Relaxed structures: Ti3VO8

In Ti3VO8, every Ti atom was replaced by Mo, Hf or W. Each began in the structure of Ti3VO8, and the atoms and the lattice relaxed within its symmetry.

W3VO8 (Pm), held on the lattice of Ti3VO8, spin-polarized, relaxed in PBEsol (VASP):
{"group": "Pm", "cell": {"a": 5.897, "b": 3.71, "c": 8.948, "beta": 90.88}, "sites": [["O", "1a", 0.0092, 0, 0.584], ["O", "1a", 0.3453, 0, 0.3079], ["O", "1a", 0.5247, 0, 0.9186], ["O", "1a", 0.8494, 0, 0.1988], ["O", "1b", 0.1685, 0.5, 0.7861], ["O", "1b", 0.4625, 0.5, 0.0818], ["O", "1b", 0.6779, 0.5, 0.7087], ["O", "1b", 0.9584, 0.5, 0.4147], ["V", "1b", 0.9515, 0.5, 0.6321], ["W", "1a", 0.0489, 0, 0.3673], ["W", "1a", 0.5477, 0, 0.1445], ["W", "1b", 0.456, 0.5, 0.8554]]}
